Relaxed structures: HfZr2S6

One point defect at a time was put into HfZr2S6: S vacancy (next to 3 Hf, 3 S and 1 Zr); S vacancy (next to 3 S and 4 Zr); Zr-on-Hf antisite. The perfect cell has 36 atoms. Its lattice was held, and the atoms relaxed.

A neutral S vacancy (next to 3 Hf, 3 S and 1 Zr) in HfZr2S6 (P-3m1), 36-atom cell, relaxed in r2SCAN (VASP):
{"group": "P3m1", "cell": {"a": 9.406, "c": 9.142}, "sites": [["Hf", "1c", "2/3", "1/3", 0.0355], ["Hf", "3d", 0.1584, 0.3168, 0.9855], ["S", "1a", 0, 0, 0.3844], ["S", "1a", 0, 0, 0.9551], ["S", "1b", "1/3", "2/3", 0.6374], ["S", "1c", "2/3", "1/3", 0.3066], ["S", "1c", "2/3", "1/3", 0.7717], ["S", "3d", 0.0171, 0.5086, 0.3953], ["S", "3d", 0.0853, 0.5426, 0.9522], ["S", "3d", 0.1585, 0.3171, 0.7078], ["S", "3d", 0.167, 0.334, 0.2571], ["S", "3d", 0.3537, 0.1769, 0.0379], ["S", "3d", 0.3575, 0.1787, 0.6044], ["Zr", "1a", 0, 0, 0.6585], ["Zr", "1b", "1/3", "2/3", 0.3691], ["Zr", "3d", 0.3301, 0.165, 0.3288], ["Zr", "3d", 0.5004, 0.0009, 0.6787]]}

A neutral S vacancy (next to 3 Hf, 3 S and 1 Zr) in HfZr2S6 (P-3m1), 36-atom cell, relaxed in PBEsol (VASP):
{"group": "P3m1", "cell": {"a": 9.377, "c": 8.682}, "sites": [["Hf", "1a", 0, 0, 0.9708], ["Hf", "3d", 0.5092, 0.0185, 0.0124], ["S", "1a", 0, 0, 0.2497], ["S", "1a", 0, 0, 0.6854], ["S", "1b", "1/3", "2/3", 0.3572], ["S", "1c", "2/3", "1/3", 0.0413], ["S", "1c", "2/3", "1/3", 0.6345], ["S", "3d", 0.0019, 0.5009, 0.7272], ["S", "3d", 0.1727, 0.3453, 0.6177], ["S", "3d", 0.2076, 0.4152, 0.0348], ["S", "3d", 0.3161, 0.1581, 0.972], ["S", "3d", 0.3211, 0.1606, 0.3804], ["S", "3d", 0.5048, 0.0096, 0.3031], ["Zr", "1b", "1/3", "2/3", 0.6371], ["Zr", "1c", "2/3", "1/3", 0.3488], ["Zr", "3d", 0.1678, 0.3355, 0.3218], ["Zr", "3d", 0.3345, 0.1672, 0.6686]]}

A neutral S vacancy (next to 3 S and 4 Zr) in HfZr2S6 (P-3m1), 36-atom cell, relaxed in r2SCAN (VASP):
{"group": "P3m1", "cell": {"a": 9.406, "c": 9.142}, "sites": [["Hf", "1b", "1/3", "2/3", 0.9922], ["Hf", "3d", 0.3301, 0.1651, 0.0098], ["S", "1a", 0, 0, 0.1042], ["S", "1a", 0, 0, 0.6466], ["S", "1b", "1/3", "2/3", 0.2787], ["S", "1b", "1/3", "2/3", 0.7222], ["S", "1c", "2/3", "1/3", 0.9731], ["S", "3d", 0.0172, 0.5086, 0.0341], ["S", "3d", 0.1531, 0.3061, 0.9405], ["S", "3d", 0.1575, 0.3149, 0.3747], ["S", "3d", 0.3503, 0.1751, 0.7317], ["S", "3d", 0.4152, 0.2076, 0.2781], ["S", "3d", 0.501, 0.0021, 0.5934], ["Zr", "1a", 0, 0, 0.372], ["Zr", "1c", "2/3", "1/3", 0.7052], ["Zr", "3d", 0.0178, 0.5089, 0.3186], ["Zr", "3d", 0.1674, 0.3348, 0.6624]]}

A neutral S vacancy (next to 3 S and 4 Zr) in HfZr2S6 (P-3m1), 36-atom cell, relaxed in PBEsol (VASP):
{"group": "P3m1", "cell": {"a": 9.377, "c": 8.682}, "sites": [["Hf", "1b", "1/3", "2/3", 0.0143], ["Hf", "3d", 0.332, 0.166, 0.9901], ["S", "1a", 0, 0, 0.0216], ["S", "1b", "1/3", "2/3", 0.2971], ["S", "1b", "1/3", "2/3", 0.7149], ["S", "1c", "2/3", "1/3", 0.3468], ["S", "1c", "2/3", "1/3", 0.9188], ["S", "3d", 0.1653, 0.3305, 0.3912], ["S", "3d", 0.1717, 0.3434, 0.975], ["S", "3d", 0.2546, 0.1273, 0.7076], ["S", "3d", 0.3215, 0.1608, 0.2822], ["S", "3d", 0.5069, 0.0138, 0.0451], ["S", "3d", 0.5081, 0.0161, 0.6361], ["Zr", "1a", 0, 0, 0.3016], ["Zr", "1c", "2/3", "1/3", 0.6357], ["Zr", "3d", 0.1763, 0.3526, 0.6787], ["Zr", "3d", 0.5001, 0.0001, 0.3357]]}

A neutral Zr-on-Hf antisite in HfZr2S6 (P-3m1), 36-atom cell, relaxed in r2SCAN (VASP):
{"group": "P-3m1", "cell": {"a": 9.406, "c": 9.142}, "sites": [["Hf", "3e", 0, 0.5, 0], ["S", "2c", 0, 0, 0.2799], ["S", "2d", "1/3", "2/3", 0.3873], ["S", "2d", "1/3", "2/3", 0.949], ["S", "6i", 0, 0.5, 0.7237], ["S", "6i", 0.1668, 0.3337, 0.6129], ["S", "6i", 0.1674, 0.3348, 0.0511], ["Zr", "1a", 0, 0, 0], ["Zr", "2d", "1/3", "2/3", 0.668], ["Zr", "6i", 0.1667, 0.3333, 0.3321]]}
